Relaxed structures: SiSn

Biaxial strain was applied to SiSn in the (100) plane. Positive strain is tensile. The atoms and the rest of the lattice relaxed, so that the only stress is the imposed one.

SiSn (Pmma), -1.2% biaxial strain in the (100) plane, relaxed in PBEsol (GPAW):
{"group": "Pmma", "cell": {"a": 4.2, "b": 4.194, "c": 5.945}, "sites": [["Si", "2f", 0.25, 0.5, 0.3978], ["Sn", "2e", 0.25, 0, 0.1484]]}

SiSn (Pmma), -2.4% biaxial strain in the (100) plane, relaxed in PBEsol (GPAW):
{"group": "Pmma", "cell": {"a": 4.237, "b": 4.143, "c": 5.873}, "sites": [["Si", "2f", 0.25, 0.5, 0.4], ["Sn", "2e", 0.25, 0, 0.1467]]}

SiSn (Pmma), -3.6% biaxial strain in the (100) plane, relaxed in PBEsol (GPAW):
{"group": "Pmma", "cell": {"a": 4.283, "b": 4.092, "c": 5.8}, "sites": [["Si", "2f", 0.25, 0.5, 0.403], ["Sn", "2e", 0.25, 0, 0.1445]]}

SiSn (Pmma), -3.6% biaxial strain in the (100) plane, other dimensions held, relaxed in PBEsol (GPAW):
{"group": "Pmma", "cell": {"a": 4.169, "b": 4.092, "c": 5.8}, "sites": [["Si", "2f", 0.25, 0.5, 0.4009], ["Sn", "2e", 0.25, 0, 0.1473]]}
